Relaxed structures from a DFT study of Cr on Sr's site in SrTiO3 (Pm-3m)

They can include metastable forms and reference structures, such as a clean host or a free molecule. Learned potentials proposed many of the starting structures, and made any amorphous part.

A periodic cell (CrO78Sr25Ti26, atomic moments summing to 3.4 μB), relaxed in r2SCAN:
130
Lattice="11.72 3.9067 0 0 11.72 -3.9067 3.9067 0 11.72" pbc="T T T"
O 1.57 11.715 -2.072
O 7.809 9.648 -2.026
Ti 1.903 9.79 -1.956
O 6.028 11.744 -1.963
O 11.719 13.37 -1.998
Ti 9.828 13.699 -1.969
O 2.124 7.814 -1.937
O 5.733 7.83 -1.938
Ti 5.843 9.804 -1.934
Ti 9.76 9.8 -1.934
O 11.726 9.898 -1.853
O 3.886 9.98 -1.881
O 9.598 11.719 -1.946
O 7.83 13.885 -1.85
O 1.568 1.836 -0.01
Sr 3.936 3.941 -0.001
Sr 7.861 3.893 -0.019
O 10.156 5.745 -0.008
O 2.065 5.868 0.01
O 5.732 5.859 0.008
Sr 3.905 7.843 0.01
Sr 7.792 7.872 0
Sr 11.726 7.878 0.023
O 1.873 9.822 -0.015
O 5.929 9.788 -0.005
O 9.693 9.783 0.009
Sr 7.816 11.743 0.001
Sr 11.722 11.744 0.017
O 9.862 13.729 -0.012
Sr 3.938 11.722 0.058
Cr 11.727 4.52 0.612
O 3.863 1.77 1.776
O 10.155 3.899 1.83
O 7.86 5.666 1.777
O 7.817 13.576 1.817
O 2.133 3.899 1.914
O 1.831 7.812 1.925
O 6.029 7.806 1.934
O 9.593 7.804 1.92
O 3.911 9.647 1.877
O 11.728 9.632 1.883
O 9.892 11.728 1.944
Ti 1.988 2.021 2.036
Ti 5.892 1.976 1.963
O 5.69 3.91 1.964
Ti 1.961 5.903 1.969
Ti 5.862 5.87 1.967
Ti 9.75 5.934 2.036
Ti 1.952 9.791 1.984
Ti 5.868 9.777 1.992
Ti 9.765 9.815 1.967
O 7.822 9.904 2.024
O 2.048 11.719 1.985
O 5.756 11.72 1.974
Ti 9.758 13.704 1.963
O 11.714 13.776 2.05
O 3.925 6.013 2.073
O 11.718 6.112 2.207
O 2.132 1.902 3.898
O 5.722 1.944 3.895
Sr 3.93 3.932 3.947
O 9.59 5.807 3.903
O 6.017 5.859 3.901
Sr 3.91 7.843 3.941
O 5.793 9.732 3.895
O 9.848 9.769 3.9
O 13.593 9.757 3.899
Sr 3.91 11.694 3.93
Sr 7.805 11.733 3.921
Sr 11.727 11.747 3.932
O 13.75 13.637 3.893
O 9.623 13.661 3.913
Sr 7.789 3.909 3.96
Sr 11.726 3.927 3.962
Sr 7.784 7.855 3.957
Sr 11.721 7.888 3.98
O 11.719 5.788 5.7
O 5.946 3.903 5.845
O 3.918 5.788 5.759
O 9.84 7.806 5.839
O 13.607 7.805 5.833
O 7.819 9.689 5.78
O 5.97 11.707 5.783
O 11.705 13.59 5.752
Ti 5.856 1.969 5.901
O 9.682 3.912 5.901
Ti 5.869 5.894 5.881
Ti 9.773 5.878 5.912
Ti 13.673 5.886 5.928
O 5.803 7.796 5.853
O 3.9 9.772 5.88
Ti 5.811 9.821 5.922
Ti 9.734 9.784 5.881
O 11.721 9.831 5.95
Ti 13.668 9.803 5.874
O 9.679 11.721 5.87
O 13.737 11.701 5.853
Ti 9.761 13.687 5.882
Ti 13.691 13.725 5.904
O 3.907 2.037 6.022
O 7.827 5.93 6.019
O 6.039 1.978 7.809
Sr 3.913 3.946 7.834
Sr 7.806 3.91 7.846
Sr 11.718 3.905 7.838
O 5.757 5.847 7.826
O 9.942 5.89 7.828
O 13.48 5.888 7.809
Sr 3.906 7.821 7.797
Sr 7.813 7.827 7.835
Sr 11.728 7.847 7.844
O 5.979 9.7 7.805
O 13.769 9.746 7.82
O 9.679 9.761 7.816
Sr 7.771 11.711 7.796
Sr 11.715 11.723 7.806
O 13.533 13.609 7.801
O 9.896 13.7 7.816
O 3.903 1.915 9.448
O 13.552 3.898 9.691
O 7.829 5.752 9.657
Ti 5.809 1.952 9.793
O 5.766 3.896 9.822
O 9.858 3.914 9.755
Ti 5.876 5.888 9.785
Ti 9.791 5.881 9.806
Ti 13.735 5.863 9.805
O 13.776 7.806 9.822
O 7.782 2.034 9.964
O 11.746 5.959 9.976

A periodic cell (CrO78Sr25Ti26, charge +1, atomic moments summing to 2.7 μB), relaxed in r2SCAN:
130
Lattice="11.72 3.9067 0 0 11.72 -3.9067 3.9067 0 11.72" pbc="T T T"
O 11.718 13.821 -2.369
O 1.873 7.839 -2.01
Ti 1.947 9.773 -2.023
O 7.813 9.805 -2.037
O 5.864 11.716 -2.016
O 5.913 7.809 -1.866
Ti 9.743 9.7 -1.949
O 11.705 9.729 -1.863
Ti 5.835 9.752 -1.932
O 3.906 9.735 -1.774
O 2.024 11.734 -1.809
O 9.821 11.742 -1.784
Ti 9.694 13.595 -1.83
O 7.842 13.709 -1.793
O 1.927 1.934 0.016
O 5.991 2.015 0.011
Sr 3.883 3.908 0.013
Sr 7.739 3.9 0.009
O 5.792 5.788 0.011
O 2.017 5.954 0.019
O 9.798 6.17 0.008
Sr 3.9 7.785 -0.006
Sr 7.776 7.8 0.016
Sr 11.746 7.8 0.01
O 9.66 9.623 0.013
O 1.721 9.673 -0.01
O 5.972 9.827 0.025
Sr 11.723 11.638 0.041
Sr 3.909 11.721 0.013
Sr 7.766 11.667 0.047
O 9.971 13.862 -0.017
O 9.902 3.908 1.543
O 3.88 9.729 1.792
O 1.963 11.711 1.837
O 9.778 11.725 1.812
O 7.822 13.645 1.818
Ti 1.899 1.91 1.93
O 3.921 1.963 1.875
O 1.985 3.917 1.888
O 7.83 5.793 1.904
Ti 9.775 5.861 1.892
O 5.889 7.805 1.916
Ti 1.925 9.749 1.882
O 11.709 9.741 1.883
Ti 5.794 1.945 1.986
O 5.846 3.9 2.037
Ti 1.944 5.819 1.971
Ti 5.855 5.843 1.955
O 3.905 5.881 2.038
Ti 9.745 9.737 1.972
Ti 5.822 9.756 1.977
O 5.83 11.712 2.046
Ti 9.761 13.664 2.006
O 11.733 5.936 2.072
O 1.922 7.822 2.09
O 9.731 7.812 2.135
O 7.789 9.788 2.103
O 11.719 13.685 2.14
O 5.757 1.877 3.92
O 2.035 2.065 3.94
Sr 3.892 3.888 3.912
Sr 11.752 3.947 3.868
O 9.706 5.654 3.887
O 5.915 5.921 3.917
Sr 3.899 7.754 3.87
Sr 7.788 7.798 3.911
Sr 11.714 7.8 3.914
O 13.588 9.654 3.936
O 9.865 9.893 3.913
Sr 7.793 11.711 3.918
Sr 11.685 11.676 3.891
Sr 3.935 11.759 3.938
O 9.643 13.56 3.91
O 13.873 13.857 3.949
Sr 7.756 3.916 3.957
O 5.624 9.701 3.951
O 9.78 7.802 5.737
O 7.804 9.745 5.71
O 13.715 11.745 5.728
O 11.745 13.725 5.719
O 5.879 3.907 5.803
O 3.891 5.824 5.804
Ti 9.753 5.839 5.826
O 11.715 5.84 5.813
O 5.925 11.736 5.765
Ti 13.603 13.603 5.754
Ti 5.861 1.951 5.896
Ti 13.675 5.82 5.865
Ti 5.837 5.867 5.864
O 7.8 5.9 5.917
O 5.78 7.834 5.929
Ti 13.65 9.708 5.883
Ti 5.844 9.788 5.905
Ti 9.737 9.753 5.857
Ti 9.703 13.663 5.889
O 3.905 1.972 5.978
O 9.723 3.898 5.992
O 13.647 7.803 6.044
O 11.716 9.781 5.964
O 9.777 11.72 5.963
O 3.902 9.91 6.303
O 5.975 2.028 7.821
Sr 3.922 3.902 7.825
Sr 7.784 3.916 7.839
Sr 11.664 3.926 7.78
O 5.791 5.81 7.823
O 9.823 5.945 7.818
Sr 3.9 7.746 7.824
Sr 7.806 7.784 7.809
Sr 11.684 7.788 7.817
O 9.641 9.676 7.82
O 6.157 9.801 7.825
O 13.735 9.93 7.826
Sr 7.799 11.735 7.828
Sr 11.667 11.674 7.827
O 13.541 13.545 7.829
Cr 14.87 14.877 7.83
O 13.604 5.637 7.872
O 13.632 7.814 9.594
O 3.924 2.039 9.667
O 9.74 3.903 9.688
O 7.81 5.916 9.713
Ti 5.806 1.913 9.819
O 5.904 3.927 9.847
Ti 5.848 5.843 9.781
Ti 9.76 5.85 9.756
O 11.734 5.788 9.842
Ti 13.681 5.839 9.809
O 7.831 1.958 9.887
O 13.813 3.909 10.206

A periodic cell (CrO78Sr25Ti26, charge +3, atomic moments summing to 0.9 μB), relaxed in r2SCAN:
130
Lattice="11.72 3.9067 0 0 11.72 -3.9067 3.9067 0 11.72" pbc="T T T"
O 11.728 13.861 -2.176
O 1.803 7.859 -1.966
O 3.863 9.663 -2.003
Ti 5.901 9.75 -1.958
O 9.88 11.747 -2.029
O 7.843 13.58 -2.02
Ti 9.768 9.697 -1.93
Ti 2.022 9.808 -1.867
O 7.796 9.865 -1.933
O 2.115 11.745 -1.886
Ti 9.693 13.625 -1.875
O 5.76 11.714 -1.845
O 2.048 2.048 -0.024
Sr 7.811 3.908 0.013
O 11.747 4.316 -0.036
O 1.918 5.821 -0.016
O 5.849 5.948 0.028
O 9.649 5.9 0
Sr 3.934 7.78 0.044
Sr 7.813 7.776 0.008
Sr 11.669 7.777 0.042
O 5.829 9.66 0.02
O 1.845 9.795 -0.023
O 9.742 9.829 0.006
Sr 7.804 11.686 0.025
Sr 3.901 11.755 0.042
O 9.849 13.616 -0.017
Sr 3.92 3.947 0.066
Sr 11.688 11.662 0.058
O 5.903 11.715 1.84
Ti 1.894 1.911 1.931
O 5.945 3.905 1.887
Ti 9.788 5.77 1.903
O 1.989 7.822 1.89
O 9.781 7.837 1.922
Ti 5.839 9.738 1.922
O 3.875 9.835 1.918
Ti 5.801 1.95 1.996
O 3.921 2.055 1.991
O 1.906 3.92 1.993
Ti 1.941 5.816 1.959
O 3.892 5.819 1.969
Ti 5.884 5.832 1.976
O 7.791 5.944 1.991
O 11.714 5.905 2.05
Ti 1.936 9.733 1.966
O 7.772 9.735 1.991
Ti 9.752 9.719 1.962
O 11.696 9.817 1.973
O 9.717 11.738 2.009
O 11.725 13.632 2.016
Ti 9.772 13.659 2.012
O 9.625 3.923 2.084
O 5.78 7.833 2.128
Sr 7.874 7.735 3.845
O 1.956 1.944 3.922
O 5.895 2.044 3.93
Sr 3.87 3.869 3.914
Sr 7.806 3.898 3.932
Sr 11.697 3.931 3.904
O 5.832 5.734 3.944
O 9.747 5.94 3.925
Sr 3.861 7.716 3.865
Sr 11.708 7.793 3.895
O 9.709 9.73 3.935
O 13.646 9.85 3.916
Sr 3.808 11.737 3.857
Sr 7.867 11.705 3.855
Sr 11.685 11.679 3.892
O 13.74 13.591 3.925
O 9.769 13.743 3.932
O 5.762 10.005 3.99
O 9.807 3.915 5.802
Ti 9.754 5.857 5.828
O 5.889 7.816 5.783
O 13.707 7.832 5.81
Ti 5.912 9.585 5.784
O 9.862 11.722 5.808
Ti 13.568 13.655 5.797
O 3.913 1.908 5.881
Ti 5.861 1.882 5.903
O 7.823 2 5.878
O 13.6 3.911 5.912
Ti 5.859 5.728 5.878
O 7.784 5.801 5.866
Ti 13.647 5.842 5.855
O 3.893 5.893 5.873
O 11.695 5.944 5.865
O 9.631 7.848 5.937
O 11.697 9.723 5.862
Ti 13.666 9.725 5.857
Ti 9.791 9.768 5.867
O 7.713 9.992 5.939
Ti 9.678 13.64 5.909
O 11.733 13.719 5.939
O 5.81 3.869 6.041
O 3.952 9.962 6.026
O 13.682 11.763 5.954
Sr 3.835 3.879 7.799
Sr 7.864 3.928 7.796
Sr 11.675 3.942 7.803
O 9.726 5.802 7.827
O 13.65 5.946 7.805
O 5.855 5.954 7.816
Sr 3.844 7.555 7.839
Sr 7.879 7.749 7.842
Sr 11.725 7.772 7.827
O 13.641 9.722 7.816
O 9.753 9.847 7.833
O 5.69 9.967 7.759
Cr 3.915 10.59 7.794
Sr 11.697 11.675 7.823
O 9.732 13.594 7.827
O 13.881 13.844 7.796
O 5.863 1.675 7.89
Sr 7.85 11.74 7.912
O 5.995 3.925 9.638
O 13.615 3.927 9.605
O 3.926 2.073 9.694
O 9.821 7.822 9.707
O 7.759 1.704 9.765
Ti 5.838 2.16 9.782
O 3.896 5.751 9.76
Ti 9.784 5.849 9.776
O 11.681 5.798 9.764
Ti 13.699 5.778 9.79
Ti 5.871 5.96 9.775
O 7.781 5.98 9.794
O 13.572 7.824 9.811
O 9.629 3.886 9.854

A periodic cell (CrO36Sr11Ti12, charge +4), relaxed in r2SCAN:
60
Lattice="3.9067 7.8133 3.9067 3.9067 3.9067 -7.8133 -3.9067 7.8133 -3.9067" pbc="T T T"
Ti 1.885 9.784 -9.616
O 1.96 11.729 -9.576
O 0.009 9.609 -9.517
Sr 0.006 11.716 -7.88
O 1.815 6.155 -7.828
O 2.113 9.624 -7.817
O 1.893 13.765 -7.805
Sr 3.863 15.57 -7.849
O -1.669 7.816 -5.991
O 0.005 9.931 -5.991
O 2.077 11.707 -5.979
Ti 1.848 13.608 -5.974
Ti 1.952 6.022 -5.928
O 3.929 6.078 -5.882
Ti -1.807 9.711 -5.853
O 3.929 13.715 -5.95
O 3.887 9.619 -5.751
Ti 1.993 9.813 -5.794
O -0.025 13.517 -5.827
Ti 5.735 13.691 -5.84
O 1.844 15.632 -5.838
O 1.8 7.827 -5.693
O 5.76 11.648 -5.583
Cr 7.364 11.314 -4.33
O 2.045 5.606 -4.001
O 6.153 9.695 -3.986
Sr 3.886 7.79 -3.907
Sr -0.025 7.859 -3.877
O -1.738 9.755 -3.899
O 1.874 9.925 -3.902
Sr -0.024 11.709 -3.912
Sr 3.876 11.73 -3.919
O 1.98 13.581 -3.904
Sr 3.887 15.629 -3.924
O 6.606 11.736 -2.866
O -0.062 5.953 -2.244
Ti 1.841 5.781 -2.074
O 2.061 7.81 -2.091
O 4.016 9.986 -2.112
Ti 1.95 13.706 -2.095
O -0.076 13.96 -2.089
Ti 5.876 9.644 -1.962
Ti -2.029 9.704 -2.034
O -1.811 11.724 -2.041
O 1.689 3.833 -1.891
Ti 1.927 9.752 -1.921
O 3.921 13.497 -1.874
O 0.081 9.704 -1.82
O 1.828 11.829 -1.721
O 1.783 5.923 -0.064
Sr -0.004 7.819 -0.053
Sr 3.875 7.753 -0.104
Sr 3.887 11.693 -0.053
Sr -0.002 3.85 -0.021
O 5.704 9.88 -0.012
O 0.993 14.449 -0.02
O 2.188 9.6 0.063
Ti 1.875 5.745 1.817
O 2.103 11.714 1.756
O 3.886 8.857 2.702

A periodic cell (CrO36Sr11Ti12, charge +4), relaxed in r2SCAN:
60
Lattice="3.9067 7.8133 3.9067 3.9067 3.9067 -7.8133 -3.9067 7.8133 -3.9067" pbc="T T T"
O 1.37 11.737 -10.245
O 2.005 9.857 -7.885
O 1.802 13.529 -7.929
Sr 0.009 11.663 -7.77
Cr 3.959 4.657 -7.076
O 2.619 3.937 -6.373
O 3.918 6.104 -6.189
O 3.898 13.852 -6.055
Ti 1.775 6.019 -5.869
O -1.73 7.8 -5.919
O 3.916 9.575 -5.854
O 0.028 9.95 -5.93
O 2.154 11.709 -5.868
O 5.629 11.706 -5.882
O 1.769 15.579 -5.891
O 1.752 7.832 -5.841
Ti -1.753 9.784 -5.804
Ti 2.068 9.811 -5.814
Ti 5.937 9.852 -5.766
O -0.001 13.441 -5.845
Ti 1.881 13.598 -5.834
Ti 5.669 13.614 -5.822
O 3.923 17.268 -5.788
O 2.086 5.711 -4.037
O 2.028 13.641 -3.962
Sr 0.016 3.921 -3.91
Sr 3.915 7.804 -3.907
Sr 0.02 7.863 -3.859
O 5.862 9.655 -3.922
O -1.728 9.833 -3.884
O 1.942 9.766 -3.918
Sr 3.895 11.711 -3.885
Sr 0.07 11.771 -3.877
O 5.631 13.773 -3.93
Sr 3.856 15.611 -3.898
O 0.014 13.762 -2.054
O 1.674 3.818 -1.969
Ti -1.941 5.672 -1.961
O -0.019 6.081 -2.037
O 2.166 7.772 -2.023
Ti 5.909 9.579 -1.964
O 3.994 9.995 -2.031
O 1.82 11.661 -1.953
O -1.657 3.838 -1.944
Ti 1.951 5.893 -1.925
Ti 2.097 9.813 -1.904
Ti -1.72 9.925 -1.923
O -1.75 11.721 -1.924
O 3.913 13.43 -1.909
Ti 1.906 13.749 -1.869
O 0.061 9.541 -1.807
O 0.015 1.004 -0.873
Sr 0.073 4.073 -0.033
O 1.936 5.849 -0.041
Sr 0.047 7.758 0.017
Sr 3.923 7.756 0.013
O 5.772 9.793 -0.018
Sr 0.067 11.789 -0.031
O 1.967 13.562 -0.02
O 2.239 9.711 0.073

A periodic cell (CrO36Sr11Ti12, atomic moments summing to 3.4 μB), relaxed in r2SCAN:
60
Lattice="3.9067 7.8133 3.9067 3.9067 3.9067 -7.8133 -3.9067 7.8133 -3.9067" pbc="T T T"
O 1.861 11.7 -9.82
O -0.056 9.735 -9.653
Ti 1.956 9.692 -9.73
Ti 1.969 13.711 -9.739
Sr 3.92 7.764 -7.796
O 1.963 9.749 -7.825
Sr 0.01 11.706 -7.848
O 1.926 13.646 -7.825
Ti 2.017 5.798 -5.889
O 5.749 7.782 -5.905
O -0.062 9.643 -5.868
Ti -1.949 9.78 -5.92
O 1.833 11.692 -5.88
O 3.867 13.576 -5.892
Ti 1.986 13.659 -5.855
O 1.957 15.587 -5.861
O 5.737 15.615 -5.901
O 3.86 5.841 -5.805
O -0.071 5.943 -5.795
O 1.974 7.803 -5.844
Ti 1.997 9.749 -5.846
O 3.876 9.81 -5.844
Sr 0.011 3.903 -3.912
O 1.944 5.821 -3.897
Cr -2.764 7.803 -3.892
Sr 0.226 7.782 -3.915
Sr 3.93 7.793 -3.9
O -2.088 9.691 -3.918
O 5.819 9.674 -3.918
O 1.924 9.773 -3.912
Sr 0.009 11.68 -3.931
Sr 3.959 11.694 -3.921
O 1.971 13.651 -3.9
O 5.755 13.716 -3.906
Sr 3.924 15.597 -3.91
O -0.052 13.496 -2.089
O -0.062 2.086 -2.019
O -0.06 5.796 -2.023
O 1.878 7.789 -1.968
O 3.871 9.675 -1.967
O -0.046 9.78 -1.991
Ti 5.917 9.771 -2
Ti 1.964 13.616 -1.984
O 1.986 3.877 -1.931
Ti 1.977 5.835 -1.935
O 3.875 5.885 -1.926
Ti 1.992 9.746 -1.92
O 1.999 11.701 -1.921
O 5.699 11.694 -1.927
O 1.707 15.603 -1.916
O 1.852 5.851 -0.018
Sr 0.02 7.792 0.007
Sr 3.917 7.794 0
O 1.902 9.728 -0.016
O 5.789 9.729 0.007
Sr 0.017 11.723 0.008
O 1.749 13.708 -0.007
O 1.952 7.791 1.902
Ti 2.019 5.875 1.969
Ti 2.004 9.71 1.991

A periodic cell (CrO78Sr25Ti26, atomic moments summing to 3.4 μB), relaxed in r2SCAN:
130
Lattice="11.72 3.9067 0 0 11.72 -3.9067 3.9067 0 11.72" pbc="T T T"
O 3.859 9.794 -2.056
O 1.928 7.816 -1.987
O 5.834 7.817 -1.953
Ti 5.871 9.758 -1.96
Ti 9.765 9.758 -1.96
O 1.795 11.716 -2.012
O 9.722 11.709 -1.96
O 7.779 13.679 -1.96
Ti 9.818 13.694 -1.985
Ti 1.95 9.729 -1.909
O 7.775 9.778 -1.903
O 5.835 11.72 -1.942
O 11.677 13.587 -1.824
O 1.774 1.895 -0.008
O 5.849 1.959 0
Sr 3.928 3.916 -0.002
Sr 7.86 3.909 -0.006
O 1.896 5.876 -0.012
O 5.824 5.858 0
O 9.718 5.909 -0.005
Sr 3.906 7.798 0.01
Sr 7.814 7.793 -0.01
Sr 11.71 7.788 -0.002
O 2.013 9.785 -0.018
O 5.753 9.758 -0.005
O 9.781 9.764 -0.002
Sr 3.903 11.727 0.01
Sr 7.82 11.722 -0.027
Sr 11.686 11.699 0.009
O 9.68 13.664 0.002
O 3.855 1.912 1.887
Ti 5.892 1.962 1.94
O 1.95 3.901 1.909
Ti 9.815 5.815 1.919
Ti 1.944 5.885 1.947
O 3.873 5.861 1.933
Ti 5.871 5.858 1.942
O 7.771 5.853 1.942
O 1.938 7.813 1.929
Ti 9.746 9.736 1.938
Ti 5.846 9.766 1.926
O 7.777 9.765 1.887
O 5.856 11.723 1.935
O 11.693 13.645 1.889
Ti 9.751 13.663 1.914
Ti 1.958 2.002 2
O 5.808 3.902 1.962
O 9.706 3.904 1.998
O 5.821 7.82 1.963
O 9.706 7.82 1.96
Ti 1.933 9.785 1.99
O 3.884 9.791 2.02
O 11.688 9.76 1.988
O 9.72 11.721 1.96
O 11.672 5.951 2.062
O 1.983 1.933 3.89
O 5.804 1.961 3.906
Sr 3.899 3.925 3.907
Sr 7.813 3.904 3.888
Sr 11.708 3.909 3.886
O 1.95 5.853 3.89
O 5.824 5.865 3.914
O 9.685 5.863 3.909
Sr 3.883 7.793 3.879
Sr 7.813 7.776 3.869
Sr 11.696 7.822 3.908
O 5.912 9.793 3.91
O 9.674 9.766 3.912
Sr 3.892 11.725 3.932
Sr 7.828 11.72 3.878
Sr 11.704 11.73 3.903
O 9.738 13.672 3.907
O 13.578 13.662 3.885
O 3.859 9.619 5.722
Ti 5.843 1.939 5.839
O 13.605 3.905 5.847
Ti 9.749 5.849 5.828
O 11.69 5.916 5.806
O 13.706 7.811 5.834
Ti 5.857 9.716 5.811
O 11.685 9.691 5.812
Ti 9.764 9.753 5.845
Ti 13.656 9.795 5.849
O 13.551 11.71 5.84
Ti 9.802 13.681 5.836
O 3.884 1.907 5.899
O 7.779 1.994 5.86
O 5.773 3.904 5.864
O 9.782 3.909 5.863
Ti 5.851 5.832 5.861
O 7.779 5.796 5.874
O 3.88 5.933 5.87
Ti 13.656 5.876 5.897
O 5.916 7.819 5.886
O 9.657 7.819 5.861
O 7.766 9.864 5.946
O 5.646 11.716 5.904
O 9.805 11.719 5.861
O 11.686 13.74 5.865
Ti 13.721 13.713 5.888
O 5.873 1.928 7.818
Sr 3.871 3.926 7.795
Sr 7.822 3.906 7.793
Sr 11.71 3.916 7.814
O 5.834 5.839 7.816
O 9.751 5.865 7.809
O 13.587 5.868 7.793
Sr 3.895 7.83 7.812
Sr 7.823 7.793 7.807
Sr 11.714 7.803 7.82
O 5.654 9.813 7.804
O 9.797 9.77 7.814
O 13.609 9.763 7.801
Cr 5.046 11.716 7.813
Sr 8.029 11.729 7.81
Sr 11.742 11.73 7.81
O 13.636 13.623 7.804
O 3.857 2.089 9.648
Ti 5.862 1.986 9.722
O 13.662 3.905 9.701
O 15.6 9.734 9.735
O 7.762 1.858 9.811
O 5.899 3.898 9.795
O 9.662 3.901 9.761
O 11.677 5.813 9.778
Ti 13.72 5.841 9.802
Ti 5.866 5.857 9.762
O 7.78 5.895 9.768
Ti 9.779 5.851 9.757
O 13.577 7.817 9.753

A periodic cell (CrO36Sr11Ti12, atomic moments summing to 3.5 μB), relaxed in r2SCAN:
60
Lattice="3.9067 7.8133 3.9067 3.9067 3.9067 -7.8133 -3.9067 7.8133 -3.9067" pbc="T T T"
O 1.609 11.744 -10.039
Ti 1.998 9.734 -9.695
O 1.937 5.891 -7.799
Sr -0.004 7.835 -7.79
Sr 3.927 7.797 -7.789
O -1.924 9.73 -7.803
O 1.842 9.923 -7.824
Sr -0.015 11.735 -7.838
Sr 3.918 11.739 -7.766
O 1.978 13.564 -7.824
Sr 3.912 15.601 -7.789
Ti 2.009 5.864 -5.866
O 1.757 7.854 -5.91
O 3.884 9.63 -5.946
O 5.618 11.756 -5.897
O -0.037 13.527 -5.947
Ti 1.967 13.696 -5.873
O 1.748 15.63 -5.898
O 3.853 17.428 -5.943
O 2.025 3.933 -5.777
O 3.868 6.106 -5.761
O -1.822 7.851 -5.751
Ti -1.95 9.749 -5.83
Ti 1.958 9.788 -5.819
Ti 5.878 9.79 -5.797
O -0.025 9.952 -5.816
O 2.084 11.744 -5.752
Ti 5.905 13.628 -5.795
O 3.85 13.86 -5.776
Sr 0.006 3.919 -3.88
O -1.915 5.834 -3.889
O 1.843 5.942 -3.895
Cr -3.336 7.291 -3.89
Sr 0.037 7.805 -3.895
Sr 3.887 7.837 -3.877
O 1.98 9.733 -3.895
O 5.649 9.784 -3.877
O -1.994 9.945 -3.905
Sr -0.006 11.711 -3.938
Sr 3.946 11.723 -3.889
O 1.778 13.758 -3.869
O 1.756 3.955 -1.994
O -0.06 9.571 -1.996
Ti -1.952 9.775 -1.986
Ti 5.883 9.803 -1.956
O 1.696 11.754 -1.992
O 3.85 13.533 -2.021
Ti 1.993 13.638 -1.992
O -1.834 3.95 -1.872
Ti 1.986 5.852 -1.934
O 2.083 7.841 -1.88
Ti 1.963 9.759 -1.902
O -1.775 11.755 -1.879
O -0.035 6.076 -1.841
O 3.839 9.954 -1.85
O -0.025 14.017 -1.62
Sr 3.912 7.837 0.039
O 1.837 9.842 0.022
O 2.089 5.849 0.052
O 3.872 9.68 1.877

A periodic cell (CrO36Sr11Ti12, charge +2, atomic moments summing to 1.8 μB), relaxed in r2SCAN:
60
Lattice="3.9067 7.8133 3.9067 3.9067 3.9067 -7.8133 -3.9067 7.8133 -3.9067" pbc="T T T"
Ti 2.043 9.703 -9.651
O 1.868 7.874 -9.635
O 2.014 15.66 -9.622
O 1.716 9.991 -7.858
O 1.99 5.824 -7.807
Sr 3.899 7.787 -7.792
O -1.812 9.613 -7.8
Sr 3.935 11.743 -7.781
Sr -0.069 11.766 -7.848
O 2.025 13.493 -7.844
Sr 3.892 15.54 -7.805
O 3.888 17.781 -6.375
O 1.937 7.852 -5.971
O 3.881 9.774 -6.041
O 2 15.657 -5.987
Ti 2.022 5.82 -5.912
Ti -1.982 9.792 -5.855
Ti 1.968 13.667 -5.946
Ti 1.911 9.759 -5.814
Ti 5.787 9.771 -5.84
O 1.864 3.934 -5.702
O 3.895 5.945 -5.735
O -0.037 9.715 -5.744
O 1.92 11.739 -5.704
O 3.865 13.673 -5.746
O -2.145 7.824 -5.342
Sr -0.011 11.7 -3.956
O -1.83 5.736 -3.893
O 1.832 5.976 -3.887
Sr 0.064 7.809 -3.922
Sr 3.883 7.806 -3.918
O 2.053 9.681 -3.9
O 5.515 9.836 -3.899
O -2.009 10.087 -3.911
Sr 3.906 11.725 -3.937
Sr 3.924 15.599 -3.919
O 1.749 13.883 -3.848
O -2.118 7.821 -2.469
O 1.946 3.927 -2.079
O 3.898 5.885 -2.072
Ti -1.976 9.791 -2.066
O 1.861 11.752 -2.072
Ti 2.031 13.602 -2.059
O 3.859 13.74 -2.07
Ti 2.012 5.859 -1.974
O -0.033 9.695 -2.043
Ti 5.769 9.783 -2.032
Ti 1.918 9.725 -1.92
O -0.024 5.905 -1.77
O 1.952 7.821 -1.835
O 3.872 9.793 -1.79
O -0.012 13.855 -1.395
Sr 3.868 7.863 0.008
O 1.826 9.882 0.009
Sr 3.92 11.705 0
Cr 0.734 14.818 0.005
O 2.16 5.782 0.06
O 1.886 7.839 1.839
O 3.88 9.864 1.806
Ti 1.994 9.696 1.994

A periodic cell (CrO36Sr11Ti12, charge +4), relaxed in HSE06:
60
Lattice="3.9067 7.8133 3.9067 3.9067 3.9067 -7.8133 -3.9067 7.8133 -3.9067" pbc="T T T"
Ti 1.853 9.912 -9.772
O 1.991 7.764 -9.705
O 1.954 11.696 -9.569
Ti 2.012 13.774 -9.585
Cr 3.88 5.122 -7.788
Sr -0.022 7.854 -7.801
Sr 3.89 8.136 -7.823
Sr 0.046 11.747 -7.756
Sr 3.903 11.765 -7.811
O 1.849 13.797 -7.78
O 3.831 19.239 -7.751
O 2.133 5.696 -7.729
O 1.883 9.706 -7.737
O 3.813 5.672 -6.041
O 5.771 7.771 -5.933
Ti -1.887 9.871 -5.949
Ti 1.978 9.854 -5.855
O 1.987 11.74 -5.921
O 5.654 11.682 -5.852
Ti 5.685 13.753 -5.934
O 3.828 9.709 -5.814
O -0.08 9.859 -5.751
Ti 5.852 9.897 -5.755
O -0.034 13.586 -5.814
O 3.866 13.779 -5.793
Ti 1.824 6.059 -5.736
O 1.822 7.817 -5.732
Ti 1.826 13.616 -5.725
O 1.792 15.629 -5.696
O 3.818 17.52 -5.743
O 2.006 5.646 -3.967
O 1.866 2.154 -3.889
O -1.907 5.857 -3.879
Sr 3.855 7.875 -3.859
O 1.931 9.865 -3.864
Sr 3.828 11.748 -3.93
O 1.913 13.575 -3.891
Sr -0.112 4.002 -3.827
Sr -0.112 7.902 -3.804
O -2.253 9.548 -3.849
O 5.763 9.654 -3.845
Sr -0.069 11.789 -3.824
O 2.064 15.592 -2.088
O 2.013 7.812 -2.024
Ti 1.992 9.903 -1.99
O 3.971 13.469 -2.008
O -0.046 13.657 -1.996
O -0.013 5.927 -1.945
Ti 1.892 5.957 -1.869
Ti 5.822 9.557 -1.946
O -0.067 9.747 -1.947
O 3.935 9.994 -1.936
O 1.838 11.711 -1.857
Ti 1.84 13.793 -1.873
O 1.805 3.856 -1.794
O -0.064 1.74 -1.664
O 1.9 5.934 0.004
Sr 0.005 11.833 -0.003
Sr 3.803 7.811 0.098
O 1.981 9.725 0.06
